Relaxed structures: MgPdF6

In MgPdF6, one Mg atom in 4 was replaced by Be, Na or Ca. All runs used one cell of 32 atoms, in which the atoms and the lattice relaxed.

MgPdF6 (R-3), relaxed in r2SCAN+rVV10 (our DFT code):
{"group": "R-3", "cell": {"a": 4.872, "c": 13.547}, "sites": [["F", "18f", 0.0086, 0.6547, 0.2489], ["Mg", "3a", 0, 0, 0], ["Pd", "3b", 0, 0, 0.5]]}

MgPdF6 (R-3), relaxed in LDA (SIESTA):
{"group": "R-3", "cell": {"a": 4.72, "c": 13.416}, "sites": [["F", "18f", 0.0001, 0.6561, 0.9158], ["Mg", "3a", 0, 0, 0], ["Pd", "3b", 0, 0, 0.5]]}

Be substituting for Mg in MgPdF6 (R-3), 1 in 4, relaxed in r2SCAN (our DFT code):
32
Lattice="-4.948 2.8439 -4.4933 4.9419 2.8464 -4.4847 -0.0052 -5.7039 -4.4979" pbc="T T T"
F 0.947 -1.508 -10.113
F -1.77 -0.025 -10.134
F 0.831 1.555 -10.103
Mg -0.015 -2.833 -8.989
F -0.726 -1.365 -7.857
F 4.316 -1.378 -7.859
F 1.546 0.085 -7.851
F -0.857 1.322 -7.861
F -0.853 4.455 -7.933
F -3.283 -3.048 -7.839
F 1.6 -2.942 -7.843
F -3.379 0.107 -7.808
F 1.806 2.865 -7.808
Pd 2.476 -4.25 -6.758
Pd -2.434 -4.277 -6.733
Pd -0.012 0.017 -6.744
Pd 4.927 -0.009 -6.744
F -1.744 -2.863 -5.651
F 3.354 -0.084 -5.65
F -1.58 2.987 -5.682
F 0.986 -4.388 -5.643
F 0.827 -1.293 -5.631
F -1.568 -0.055 -5.632
F 0.706 1.4 -5.632
F -4.374 1.471 -5.55
F 3.423 2.955 -5.503
Be 4.54 2.316 -4.713
Mg -2.474 -1.425 -4.512
Mg 2.451 -1.431 -4.498
F -0.858 -1.545 -3.367
F 1.78 0.064 -3.375
F -0.88 1.505 -3.349

Be substituting for Mg in MgPdF6 (R-3), 1 in 4, relaxed in PBEsol (our DFT code):
32
Lattice="-5.0138 2.8797 -4.4815 5.0058 2.8823 -4.4708 -0.0063 -5.7754 -4.4848" pbc="T T T"
F 0.981 -1.552 -10.078
F -1.82 -0.032 -10.107
F 0.842 1.614 -10.065
Mg -0.018 -2.873 -8.962
F -0.879 4.534 -7.904
F -3.334 -3.123 -7.818
F 1.613 -3.006 -7.821
F -0.712 -1.38 -7.835
F 4.403 -1.383 -7.831
F -3.445 0.139 -7.778
F 1.543 0.104 -7.831
F -0.881 1.307 -7.839
F 1.859 2.898 -7.776
Pd -2.465 -4.338 -6.71
Pd 2.512 -4.302 -6.743
Pd -0.016 0.014 -6.727
Pd 4.988 0.002 -6.719
F -1.586 3.052 -5.675
F 1.023 -4.466 -5.628
F -1.795 -2.91 -5.636
F 0.845 -1.284 -5.616
F -1.572 -0.08 -5.618
F 3.412 -0.097 -5.633
F 0.683 1.409 -5.619
F -4.463 1.494 -5.54
F 3.471 3.019 -5.481
Be 4.584 2.353 -4.703
Mg -2.509 -1.446 -4.503
Mg 2.481 -1.449 -4.488
F -0.88 -1.588 -3.36
F 1.836 0.077 -3.374
F -0.909 1.537 -3.337

Be substituting for Mg in MgPdF6 (R-3), 1 in 4, relaxed in r2SCAN+rVV10 (our DFT code):
32
Lattice="-4.8489 2.7935 -4.4762 4.8413 2.7928 -4.4679 -0.0032 -5.594 -4.4774" pbc="T T T"
F 0.893 -1.43 -10.071
F -1.684 -0.028 -10.085
F 0.79 1.475 -10.066
Mg -0.013 -2.778 -8.954
F 4.201 -1.369 -7.854
F -0.83 4.363 -7.912
F -3.238 -2.962 -7.84
F 1.576 -2.839 -7.792
F -0.768 -1.338 -7.83
F 1.544 0.033 -7.825
F -3.273 0.065 -7.772
F -0.809 1.347 -7.834
F 1.708 2.798 -7.771
Pd -2.393 -4.191 -6.71
Pd 2.422 -4.177 -6.726
Pd -0.011 0.017 -6.716
Pd 4.828 -0.01 -6.716
F -1.569 2.873 -5.668
F 0.933 -4.311 -5.588
F -1.663 -2.789 -5.646
F 0.781 -1.318 -5.603
F 3.249 -0.055 -5.641
F -1.565 -0.003 -5.604
F 0.75 1.373 -5.604
F -4.244 1.445 -5.519
F 3.352 2.895 -5.48
Be 4.548 2.387 -4.648
Mg -2.424 -1.396 -4.491
Mg 2.404 -1.405 -4.479
F -0.814 -1.47 -3.354
F 1.685 0.054 -3.362
F -0.844 1.434 -3.347

Na substituting for Mg in MgPdF6 (R-3), 1 in 4, spin-polarized, relaxed in r2SCAN (our DFT code):
{"group": "R-3", "cell": {"a": 9.963, "c": 13.714}, "sites": [["F", "18f", 0.0033, 0.1826, 0.7531], ["F", "18f", 0.0036, 0.8254, 0.9065], ["F", "18f", 0.0067, 0.6526, 0.4119], ["F", "18f", 0.0168, 0.1639, 0.419], ["Mg", "9e", 0, 0.5, 0], ["Na", "3a", 0, 0, 0], ["Pd", "3b", 0, 0, 0.5], ["Pd", "9d", 0, 0.5, 0.5]]}

Na substituting for Mg in MgPdF6 (R-3), 1 in 4, spin-polarized, relaxed in PBEsol (our DFT code):
{"group": "R-3", "cell": {"a": 10.099, "c": 13.677}, "sites": [["F", "18f", 0.0033, 0.1855, 0.7539], ["F", "18f", 0.0063, 0.8269, 0.9063], ["F", "18f", 0.0091, 0.6511, 0.4113], ["F", "18f", 0.0197, 0.1631, 0.419], ["Mg", "9e", 0, 0.5, 0], ["Na", "3a", 0, 0, 0], ["Pd", "3b", 0, 0, 0.5], ["Pd", "9d", 0, 0.5, 0.5]]}

Na substituting for Mg in MgPdF6 (R-3), 1 in 4, spin-polarized, relaxed in r2SCAN+rVV10 (our DFT code):
{"group": "R-3", "cell": {"a": 9.801, "c": 13.697}, "sites": [["F", "18f", 0.0006, 0.1789, 0.0932], ["F", "18f", 0.0022, 0.6532, 0.4124], ["F", "18f", 0.0037, 0.1779, 0.7525], ["F", "18f", 0.0119, 0.164, 0.4189], ["Mg", "9e", 0, 0.5, 0], ["Na", "3a", 0, 0, 0], ["Pd", "3b", 0, 0, 0.5], ["Pd", "9d", 0, 0.5, 0.5]]}

Ca substituting for Mg in MgPdF6 (R-3), 1 in 4, relaxed in r2SCAN (our DFT code):
{"group": "R-3", "cell": {"a": 9.978, "c": 13.883}, "sites": [["Ca", "3a", 0, 0, 0], ["F", "18f", 0.0015, 0.1775, 0.0963], ["F", "18f", 0.0034, 0.1847, 0.7526], ["F", "18f", 0.0049, 0.649, 0.41], ["F", "18f", 0.0196, 0.1647, 0.4196], ["Mg", "9e", 0, 0.5, 0], ["Pd", "3b", 0, 0, 0.5], ["Pd", "9d", 0, 0.5, 0.5]]}

Ca substituting for Mg in MgPdF6 (R-3), 1 in 4, relaxed in PBEsol (our DFT code):
{"group": "R-3", "cell": {"a": 10.111, "c": 13.804}, "sites": [["Ca", "3a", 0, 0, 0], ["F", "18f", 0.0029, 0.8259, 0.9049], ["F", "18f", 0.0033, 0.1872, 0.7534], ["F", "18f", 0.008, 0.649, 0.4101], ["F", "18f", 0.0215, 0.1636, 0.4195], ["Mg", "9e", 0, 0.5, 0], ["Pd", "3b", 0, 0, 0.5], ["Pd", "9d", 0, 0.5, 0.5]]}

Ca substituting for Mg in MgPdF6 (R-3), 1 in 4, relaxed in r2SCAN+rVV10 (our DFT code):
{"group": "R-3", "cell": {"a": 9.812, "c": 13.884}, "sites": [["Ca", "3a", 0, 0, 0], ["F", "18f", 0.0001, 0.649, 0.4101], ["F", "18f", 0.0043, 0.1805, 0.7515], ["F", "18f", 0.0064, 0.1818, 0.0967], ["F", "18f", 0.0149, 0.165, 0.4197], ["Mg", "9e", 0, 0.5, 0], ["Pd", "3b", 0, 0, 0.5], ["Pd", "9d", 0, 0.5, 0.5]]}

Ca substituting for Mg in MgPdF6 (R-3), 1 in 4, relaxed in LDA (SIESTA):
{"group": "R-3", "cell": {"a": 9.503, "c": 13.696}, "sites": [["Ca", "3a", 0, 0, 0], ["F", "18f", 0.0016, 0.1636, 0.4192], ["F", "18f", 0.0069, 0.1708, 0.75], ["F", "18f", 0.0076, 0.3226, 0.9233], ["F", "18f", 0.0155, 0.191, 0.0965], ["Mg", "9e", 0, 0.5, 0], ["Pd", "3b", 0, 0, 0.5], ["Pd", "9d", 0, 0.5, 0.5]]}
